CoSc2SnO6 (P-6m2)

This crystal was built from NiIn2SnO6 (P-6m2; itself made from InFeO3 by substitution) by replacing In by Sc, then replacing Ni by Co.

How was it computed?
GPAW relaxed the cell in PBEsol, with GPAW's PBE PAW data sets, plane waves to 800 eV, Gaussian smearing of 0.1 eV. A copy was also relaxed with the machine-learned potential MACE-MPA-0.

Computing times, on virtual CPUs of a shared server
Method | k-points | One run
PBEsol (GPAW) | 11×11×3 | 2.2 min on 8 CPUs
MACE-MPA-0 | n/a | under 1 s on 1 CPU
One run is the wall time to compute the 10-atom cell from scratch, at fixed geometry with those k-points, plus any analysis of its bands, orbitals and charges, which differs between methods.

A machine-learned potential finds that this structure, once disturbed, distorts and gains at least 33 meV per atom. PBEsol often misses the gap of magnetic compounds like this one. The spins were started parallel, and another order may lie lower.

Where are the atoms?
data_CoSc2SnO6
_symmetry_space_group_name_H-M 'P-6m2'
_symmetry_Int_Tables_number 187
_cell_length_a 3.427
_cell_length_b 3.427
_cell_length_c 11.662
_cell_angle_alpha 90
_cell_angle_beta 90
_cell_angle_gamma 120
loop_
_atom_site_label
_atom_site_fract_x
_atom_site_fract_y
_atom_site_fract_z
O1 0.6667 0.3333 0.5
O2 0.6667 0.3333 0
O3 0.3333 0.6667 0.1734
O4 0 0 0.3283
Co1 0 0 0.5
Sc1 0.6667 0.3333 0.2728
Sn1 0.3333 0.6667 0

What is known of its stability?
At 0 K, MACE-MPA-0 finds it unstable, with imaginary vibration in a supercell of 40 atoms (down to 137i cm⁻¹).

What does the calculation predict?
Method | Formation energy (eV/atom) | Spin moment per atom (μB) | Volume per atom (Å³) | Bulk modulus (GPa)
PBEsol | −2.288 | 0.33 | 11.86 | n/a
MACE-MPA-0 | n/a | n/a | 12.42 | 153

It has no band gap in PBEsol, and the states at the Fermi level are mainly Co d.